Relaxed structures: TiCo2Pt

In TiCo2Pt, a fraction x of the Pt atoms was replaced by Ni. Every composition used one cell of 12 atoms with 3 of these sites, and the atoms and the lattice relaxed.

TiCo2Pt (Cmmm), spin-polarized, relaxed in r2SCAN (doubtful):
{"group": "Cmmm", "cell": {"a": 5.218, "b": 5.221, "c": 3.79}, "sites": [["Co", "4f", 0.25, 0.25, 0.5], ["Pt", "2b", 0, 0.5, 0], ["Ti", "2a", 0, 0, 0]]}

TiCo2Pt (started in Cmmm), spin-polarized, relaxed in PBEsol:
{"group": "C2/m", "cell": {"a": 5.229, "b": 5.23, "c": 3.625, "beta": 90.01}, "sites": [["Co", "4f", 0.25, 0.25, 0.5], ["Pt", "2b", 0, 0.5, 0], ["Ti", "2a", 0, 0, 0]]}

Ti3Co6NiPt2 (C2/m), spin-polarized, relaxed in PBEsol:
{"group": "C2/m", "cell": {"a": 8.872, "b": 5.173, "c": 6.288, "beta": 90.76}, "sites": [["Co", "4f", 0.25, 0.25, 0.5], ["Co", "8j", 0.0828, 0.2455, 0.827], ["Ni", "2c", 0, 0, 0.5], ["Pt", "4i", 0.1665, 0.5, 0.1637], ["Ti", "2d", 0, 0.5, 0.5], ["Ti", "4i", 0.1622, 0, 0.1737]]}

Ti3Co6Ni2Pt (C2/m), spin-polarized, relaxed in PBEsol:
{"group": "C2/m", "cell": {"a": 8.794, "b": 5.105, "c": 6.216, "beta": 90.42}, "sites": [["Co", "4e", 0.25, 0.25, 0], ["Co", "8j", 0.0836, 0.2453, 0.3393], ["Ni", "4i", 0.1671, 0, 0.669], ["Pt", "2b", 0, 0.5, 0], ["Ti", "2a", 0, 0, 0], ["Ti", "4i", 0.171, 0.5, 0.6601]]}

TiCo2Ni (Cmmm), spin-polarized, relaxed in r2SCAN (doubtful):
{"group": "Cmmm", "cell": {"a": 5.003, "b": 5.004, "c": 3.695}, "sites": [["Co", "4f", 0.25, 0.25, 0.5], ["Ni", "2b", 0, 0.5, 0], ["Ti", "2a", 0, 0, 0]]}

TiCo2Ni (started in Cmmm), spin-polarized, relaxed in PBEsol:
{"group": "C2/m", "cell": {"a": 5.023, "b": 5.023, "c": 3.543, "beta": 90.01}, "sites": [["Co", "4f", 0.25, 0.25, 0.5], ["Ni", "2b", 0, 0.5, 0], ["Ti", "2a", 0, 0, 0]]}
